Relaxed structures: FeNiB2

Shear strain was applied to FeNiB2 between [001] and [010]. The strain is the decrease of the right angle between them, in hundredths of a radian. Indices refer to the conventional cell of the ordered crystal (Amm2). Only the atoms relaxed in the strained cells.

FeNiB2 (Amm2), +0.75% shear strain between [001] and [010], spin-polarized, relaxed in PBEsol (VASP):
{"group": "Pm", "cell": {"a": 2.855, "b": 2.99, "c": 3.896, "beta": 111.06}, "sites": [["B", "1a", 0.4295, 0, 0.858], ["B", "1b", 0.5721, 0.5, 0.145], ["Fe", "1a", 0.1412, 0, 0.2832], ["Ni", "1b", 0.8572, 0.5, 0.7139]]}

FeNiB2 (Amm2), +1.5% shear strain between [001] and [010], spin-polarized, relaxed in PBEsol (VASP):
{"group": "Pm", "cell": {"a": 2.855, "b": 2.99, "c": 3.886, "beta": 110.69}, "sites": [["B", "1a", 0.4301, 0, 0.8579], ["B", "1b", 0.5717, 0.5, 0.145], ["Fe", "1a", 0.1408, 0, 0.2832], ["Ni", "1b", 0.8574, 0.5, 0.7139]]}

FeNiB2 (Amm2), +2.25% shear strain between [001] and [010], spin-polarized, relaxed in PBEsol (VASP):
{"group": "Pm", "cell": {"a": 2.856, "b": 2.99, "c": 3.876, "beta": 110.32}, "sites": [["B", "1a", 0.4306, 0, 0.8579], ["B", "1b", 0.5713, 0.5, 0.1451], ["Fe", "1a", 0.1404, 0, 0.2832], ["Ni", "1b", 0.8577, 0.5, 0.7139]]}
